Sr5Ni2V3O14 (P-3m1)

The starting structure is that of Ba5V5O14 (P-3m1), with the V on one of its sites replaced by Ni, and Ba replaced by Sr.

VASP relaxed the atoms and the lattice in PBE+U, with PBE PAW potentials (O, V_pv, Ni_pv, Sr_sv), a 520 eV cutoff, Gaussian smearing of 0.05 eV, U = 3.25 eV on V d, U = 6.2 eV on Ni d and 5×5×2 k-points along the computed cell's own vectors. r2SCAN was run once at that geometry, with no U, from the same starting spins. The spins are collinear and spin–orbit coupling is left out, so no moment has an orbital part. An atom's moment is the part within a sphere round it, so the atoms' moments needn't add up to the cell's. In a test, such moments on V to Ni lay typically 0.2 to 0.4 μB from measured ordered moments. In a test, a search of spin orders like the one below ended with antiparallel spins for three in four known antiferromagnets, and with parallel ones for seven in eight ferromagnets.

Computing times, on virtual CPUs of a shared server
Method | k-points | Work | Runs | Total CPU time
PBE+U (VASP) | 5×5×2 | 1 cell of 24 atoms, relaxed | 14 | 7.7 h
r2SCAN (VASP) | 5×5×2 | 1 cell of 24 atoms, fixed geometry | 1 | 78 min
A total includes any relaxation, mostly from another method's geometry, and further runs for band edges, spin states, other properties or references, whose cells and meshes can differ.

A machine-learned potential finds that the relaxed structure, once disturbed, distorts and gains about 64 meV per atom or more. The PBE+U formation energy is against the pure elements, each relaxed by the same method but with no U on V or Ni. It includes the fitted corrections of Wang et al. (2021) that the Materials Project uses: −0.687 eV for each O, −1.700 eV for each V and −2.541 eV for each Ni. In a test on known compounds, such values lay typically 0.05 eV per atom from measured enthalpies, and over 0.18 in one case of ten. It doesn't show whether the crystal is stable against other compounds.

Net spin moment of the 24-atom cell: PBE+U gives 1.00 μB, r2SCAN gives 1.01 μB
Formation energy: PBE+U gives −2.537 eV/atom
Volume: PBE+U gives 13.45 Å³ per atom

In PBE+U the state given has antiparallel spins that don't cancel, and a gap at the computed k-points. Its spins started with sizes of 3 μB on some of the V and 3 μB on Ni. The crystal was first relaxed from a start with parallel spins, and two other patterns of signs were then tried at that geometry. The lower lay 2 meV per atom of Ni or V below the first state, so it was relaxed in its turn and is the one given. The first had parallel spins, with a net moment of 5.00 μB for this cell. So small a difference leaves the true order open. The relaxation kept the symmetry of the atoms and their starting spins. Any distortions of under 0.02 Å were then averaged out.

The crystal is trigonal (P-3m1). Its 24-atom cell in POSCAR format:
Sr5Ni2V3O14
1.0
5.602 0 0
-2.801 4.8515 0
0 0 11.8749
O V Ni Sr
14 3 2 5
Direct
0.8433 0.1567 0.8994
0.8433 0.6866 0.8994
0.3134 0.1567 0.8994
0.6866 0.8433 0.1006
0.1567 0.3134 0.1006
0.1567 0.8433 0.1006
0.839 0.161 0.2932
0.839 0.678 0.2932
0.322 0.161 0.2932
0.678 0.839 0.7068
0.3333 0.6667 0.4611
0.6667 0.3333 0.5389
0.161 0.322 0.7068
0.161 0.839 0.7068
0 0 0
0 0 0.7799
0 0 0.2201
0.6667 0.3333 0.3874
0.3333 0.6667 0.6126
0.6667 0.3333 0.0808
0.3333 0.6667 0.9192
0.6667 0.3333 0.7361
0.3333 0.6667 0.2639
0 0 0.5

Spin moments in μB, in the same order of atoms:
PBE+U: 0.00 0.00 0.00 0.01 0.01 0.01 0.02 0.02 0.02 −0.01 −0.11 0.11 −0.01 −0.01 0.87 −0.05 0.02 1.76 −1.76 0.00 0.00 0.00 0.00 0.00
r2SCAN: 0.00 0.00 0.00 0.02 0.02 0.02 0.04 0.04 0.04 −0.03 −0.24 0.25 −0.03 −0.03 0.67 0.08 0.05 1.61 −1.60 0.00 0.00 0.00 0.00 0.00